Ti3W4Ta (C2)

This crystal was built from Ti3W4Mo (C2; itself made from W by substitution) by replacing Mo by Ta.

The geometry is from r2SCAN (VASP, 500 eV cutoff) under symmetry constraints. Values from PBEsol (GPAW), the machine-learned potential PET-OMAD-S and optB88-vdW (VASP) follow a separate relaxation.

Computing times, on virtual CPUs of a shared Intel Xeon server
Method | k-points | One run
r2SCAN (VASP) | 6×6×14 | not given
r2SCAN (GPAW) | 6×6×14 | 8.4 min on 8 CPUs
PBEsol (GPAW) | 6×6×14 | 4.9 min on 8 CPUs
optB88-vdW (VASP) | 6×6×14 | not given
rSCAN (GPAW) | 6×6×14 | 9.5 min on 8 CPUs
PET-OMAD-S | n/a | under 1 s on 1 CPU
One run is the wall time to compute the 8-atom cell from scratch, at fixed geometry with those k-points, plus any analysis of its bands, orbitals and charges, which differs between methods.

The density of states is a broadened average over interpolated bands, and can be 20% or more from the value at the Fermi level itself.

Method | Formation energy (eV/atom) | Volume per atom (Å³) | Bulk modulus (GPa) | Density of states at E_F (states/eV per atom)
r2SCAN | −0.006 | 16.38 | n/a | 1.09
PBEsol | −0.019 | 15.98 | n/a | 1.16
PET-OMAD-S | −0.020 | 15.98 | 190 | n/a
optB88-vdW | −0.031 | 16.34 | n/a | 1.18

It has no band gap in r2SCAN, and the states at the Fermi level are mainly Ti d and W d.

At 0 K, PET-OMAD-S finds no imaginary vibration in a supercell of 16 atoms.

The crystal is monoclinic (C2). Its primitive cell in JSON:
{"lattice_angstrom": [[-0.9734, -4.5096, -5.2251], [-0.9734, 4.5096, -5.2251], [2.7837, 0.0, 0.0201]], "species": ["Ti", "Ti", "Ti", "Ta", "W", "W", "W", "W"], "fractional": [[0.622, 0.378, 0.5], [0.5092, 0.7569, 0.2251], [0.2431, 0.4908, 0.7749], [0.1282, 0.8718, 0.5], [0.7512, 0.0045, 0.772], [0.3766, 0.1257, 0.9985], [0.9955, 0.2488, 0.228], [0.8743, 0.6234, 0.0015]]}